Trigonal Pd5PbGa from first principles

Pd5PbGa was built from Pd5PbGe (R3m; itself made from Cu5Ge2 by substitution) by replacing Ge by Ga.

Method
Structure relaxed by PBE in the program VASP. Relaxed separately: the machine-learned potential SevenNet-l3i5.

Computing times, on virtual CPUs of a shared server
Method | k-points | One run
PBE (VASP) | 10×10×10 | 2.4 min on 2 CPUs
SevenNet-l3i5 | n/a | under 1 s on 1 CPU
One run is the wall time to compute the 7-atom cell from scratch, at fixed geometry with those k-points, plus any analysis of its bands, orbitals and charges, which differs between methods.

An atom moved by 1.1 Å as the cell relaxed, so its bonds may not be those that it was built with. A machine-learned potential finds that this structure, once disturbed, distorts and gains at least 47 meV per atom. The density of states is a broadened average over interpolated bands, and can be 20% or more from the value at the Fermi level itself.

Properties
Property | PBE | SevenNet-l3i5
Formation energy (eV/atom) | −0.289 | −0.324
Volume per atom (Å³) | 16.80 | 16.57
Density of states at E_F (states/eV per atom) | 0.50 | n/a

It has no band gap in PBE, and the states at the Fermi level are mainly Pd d.

Stability
At 0 K, SevenNet-l3i5 finds it unstable against strain.

Structure
The crystal is trigonal (R3m). Its primitive cell in POSCAR format:
Pd5PbGa
1.0
-4.4642 0 0
2.2321 -3.8661 0
2.2321 1.2887 6.814
Ga Pd Pb
1 5 1
Direct
0.0036 0.0018 0.0054
0.5491 0.2745 0.8236
0.3703 0.6852 0.0555
0.2473 0.1236 0.3709
0.6677 0.8339 0.5016
0.8192 0.4096 0.2288
0.0928 0.5464 0.6392